Computed properties of SnZnGe2N4 (Cm)

The starting structure is that of SnGeN2 (Ima2), with half of the Sn replaced by Zn in one ordered arrangement.

How was it computed?
We optimised the atoms and lattice with plane-wave PBEsol in VASP, keeping the symmetry. We then ran the hybrid HSE06 (PySCF) on the result. For comparison we relaxed it with the machine-learned potential PET-MAD-S 1.6.

Computing times, on virtual CPUs of a shared server
Method | k-points | One run
PBEsol (VASP) | 6×6×6 | not given
HSE06 (PySCF) | 3×3×3 | 2.5 h on 1 CPU
PET-MAD-S 1.6 | n/a | under 1 s on 1 CPU
One run is the wall time to compute the 8-atom cell from scratch, at fixed geometry with those k-points, plus any analysis of its bands, orbitals and charges, which differs between methods.

A machine-learned potential finds that this structure, once disturbed, distorts and gains at least 70 meV per atom. The HSE06 k-mesh misses a band edge, which was reached by a step of 0.18 eV along the PBEsol bands.

What does the calculation predict?
Property | Method and value
Band gap (eV) | PBEsol gives 0.18, HSE06 gives 0.79
Formation energy (eV/atom) | PBEsol gives 0.039, PET-MAD-S 1.6 gives 0.055
Volume per atom (Å³) | PBEsol gives 13.33, PET-MAD-S 1.6 gives 13.42

In GPAW, PBEsol gives a formation energy of 0.084 eV/atom.

What is known of its stability?
At 0 K, PET-MAD-S 1.6 finds it unstable, with imaginary vibration at the zone centre (down to 57i cm⁻¹). In PBEsol it is unstable against its elements.

Where are the atoms?
Monoclinic, Cm (No. 8), with a = 8.967 Å, b = 5.595 Å, c = 5.123 Å, β = 123.9°
N 2a (0.382, 0, 0.030), 2a (0.603, 0, 0.751), 4b (0.247, 0.254, 0.405)
Zn 2a (0.167, 0, 0.593)
Ge 2a (0.376, 0, 0.377), 2a (0.613, 0, 0.117)
Sn 2a (0.865, 0, 0.822)

Zn has 3 N at 1.98 to 2.06 Å; Sn has 3 N at 2.17 to 2.25 Å; Ge has 4 N at 1.81 to 1.89 Å.